Relaxed structures: SnPb2Mg3Se6

Films of SnPb2Mg3Se6 with (010) faces were cut to different thicknesses. Each has the bulk's composition, and bare surfaces. Indices refer to the conventional cell of the ordered crystal (C2/m). On the hexagonal axes of the simpler crystal in which Sn and Pb aren't told apart, (010) is of the type {11-20}. The in-plane lattice was held at the bulk's, and all atoms relaxed.

SnPb2Mg3Se6 (C2/m), relaxed in r2SCAN (VASP):
{"group": "C2/m", "cell": {"a": 7.079, "b": 12.26, "c": 7.215, "beta": 109.09}, "sites": [["Mg", "2d", 0, 0.5, 0.5], ["Mg", "4h", 0, 0.1669, 0.5], ["Pb", "4g", 0, 0.3335, 0], ["Se", "4i", 0.2359, 0, 0.7186], ["Se", "8j", 0.2404, 0.3352, 0.7162], ["Sn", "2a", 0, 0, 0]]}

The (010) surface of SnPb2Mg3Se6 (C2/m), 6.2 Å film, relaxed in r2SCAN (VASP):
12
Lattice="7.2146 0.0102 0 -2.3247 6.6863 0 0 0 17.1309" pbc="T T F"
Pb 0 0 6.398
Se 4.467 1.761 6.592
Se 0.423 4.936 6.592
Mg 2.445 3.348 6.919
Mg 3.607 0.005 8.565
Se 1.197 1.497 8.565
Sn -1.162 3.343 8.565
Se 3.693 5.2 8.565
Mg 2.445 3.348 10.211
Se 4.467 1.761 10.539
Se 0.423 4.936 10.539
Pb 0 0 10.733

The (010) surface of SnPb2Mg3Se6 (C2/m), 6.2 Å film, relaxed in PBE (VASP):
12
Lattice="7.244 0 0 -2.3438 6.7405 0 0 0 17.1309" pbc="T T F"
Pb 0 0 6.378
Se 4.487 1.755 6.578
Se 0.413 4.986 6.578
Mg 2.45 3.37 6.912
Mg 3.622 0 8.565
Se 1.195 1.514 8.565
Sn -1.172 3.37 8.565
Se 3.705 5.227 8.565
Mg 2.45 3.37 10.219
Se 4.487 1.755 10.553
Se 0.413 4.986 10.553
Pb 0 0 10.752

The (010) surface of SnPb2Mg3Se6 (C2/m), 12.4 Å film, relaxed in r2SCAN (VASP):
24
Lattice="7.2146 0.0102 0 -2.3247 6.6863 0 0 0 23.3108" pbc="T T F"
Pb 0 0 6.321
Se 4.554 1.821 6.339
Se 0.336 4.876 6.339
Mg 2.445 3.348 6.964
Mg 3.607 0.005 8.049
Sn -1.162 3.343 8.128
Se 1.3 1.498 8.342
Se 3.59 5.198 8.342
Se 4.565 1.713 10.534
Se 0.325 4.983 10.534
Pb 0 0 10.78
Mg 2.445 3.348 11.073
Mg 3.607 0.005 12.238
Pb -1.162 3.343 12.531
Se 1.488 1.64 12.777
Se 3.402 5.057 12.777
Se 4.752 1.855 14.969
Se 0.138 4.842 14.969
Sn 0 0 15.182
Mg 2.445 3.348 15.261
Mg 3.607 0.005 16.346
Se 1.498 1.533 16.972
Pb -1.162 3.343 16.989
Se 3.391 5.164 16.972

The (010) surface of SnPb2Mg3Se6 (C2/m), 12.4 Å film, relaxed in PBE (VASP):
24
Lattice="7.244 0 0 -2.3438 6.7405 0 0 0 23.3108" pbc="T T F"
Pb 0 0 6.311
Se 4.567 1.819 6.292
Se 0.333 4.921 6.292
Mg 2.45 3.37 6.945
Mg 3.622 0 8.013
Sn -1.172 3.37 8.114
Se 1.303 1.517 8.349
Se 3.598 5.223 8.349
Se 4.584 1.717 10.512
Se 0.317 5.024 10.512
Pb 0 0 10.788
Mg 2.45 3.37 11.064
Mg 3.622 0 12.247
Pb -1.172 3.37 12.522
Se 1.489 1.653 12.799
Se 3.412 5.087 12.799
Se 4.769 1.853 14.962
Se 0.131 4.888 14.962
Sn 0 0 15.197
Mg 2.45 3.37 15.298
Mg 3.622 0 16.366
Se 1.505 1.551 17.019
Pb -1.172 3.37 17
Se 3.395 5.189 17.019

The (010) surface of SnPb2Mg3Se6 (C2/m), 18.5 Å film, relaxed in r2SCAN (VASP):
36
Lattice="7.2146 0.0102 0 -2.3247 6.6863 0 0 0 29.4906" pbc="T T F"
Pb 0 0 6.432
Se 4.552 1.784 6.511
Se 0.338 4.913 6.511
Mg 2.445 3.348 7.009
Mg 3.607 0.005 8.35
Sn -1.162 3.343 8.29
Se 1.293 1.544 8.446
Se 3.597 5.152 8.446
Se 4.51 1.617 10.624
Se 0.38 5.08 10.624
Pb 0 0 10.705
Mg 2.445 3.348 10.899
Pb -1.162 3.343 12.613
Mg 3.607 0.005 12.652
Se 1.41 1.715 12.744
Se 3.48 4.981 12.744
Sn 0 0 14.745
Se 4.627 1.594 14.745
Mg 2.445 3.348 14.745
Se 0.263 5.102 14.745
Se 1.41 1.715 16.747
Se 3.48 4.981 16.747
Mg 3.607 0.005 16.838
Pb -1.162 3.343 16.878
Mg 2.445 3.348 18.592
Pb 0 0 18.786
Se 4.51 1.617 18.867
Se 0.38 5.08 18.867
Se 1.293 1.544 21.045
Se 3.597 5.152 21.045
Mg 3.607 0.005 21.141
Sn -1.162 3.343 21.2
Mg 2.445 3.348 22.482
Se 4.552 1.784 22.98
Se 0.338 4.913 22.98
Pb 0 0 23.059

The (010) surface of SnPb2Mg3Se6 (C2/m), 18.5 Å film, relaxed in PBE (VASP):
36
Lattice="7.244 0 0 -2.3438 6.7405 0 0 0 29.4906" pbc="T T F"
Pb 0 0 6.389
Se 4.564 1.78 6.436
Se 0.336 4.96 6.436
Mg 2.45 3.37 6.953
Mg 3.622 0 8.278
Sn -1.172 3.37 8.252
Se 1.298 1.564 8.42
Se 3.603 5.176 8.42
Se 4.534 1.624 10.584
Se 0.366 5.117 10.584
Pb 0 0 10.688
Mg 2.45 3.37 10.845
Mg 3.622 0 12.629
Pb -1.172 3.37 12.603
Se 1.418 1.729 12.729
Se 3.482 5.012 12.729
Sn 0 0 14.745
Se 4.641 1.595 14.745
Mg 2.45 3.37 14.745
Se 0.259 5.145 14.745
Se 1.418 1.729 16.761
Se 3.482 5.012 16.761
Mg 3.622 0 16.862
Pb -1.172 3.37 16.887
Mg 2.45 3.37 18.645
Pb 0 0 18.802
Se 4.534 1.624 18.907
Se 0.366 5.117 18.907
Se 1.298 1.564 21.07
Se 3.603 5.176 21.07
Mg 3.622 0 21.213
Sn -1.172 3.37 21.239
Mg 2.45 3.37 22.537
Pb 0 0 23.102
Se 4.564 1.78 23.054
Se 0.336 4.96 23.054
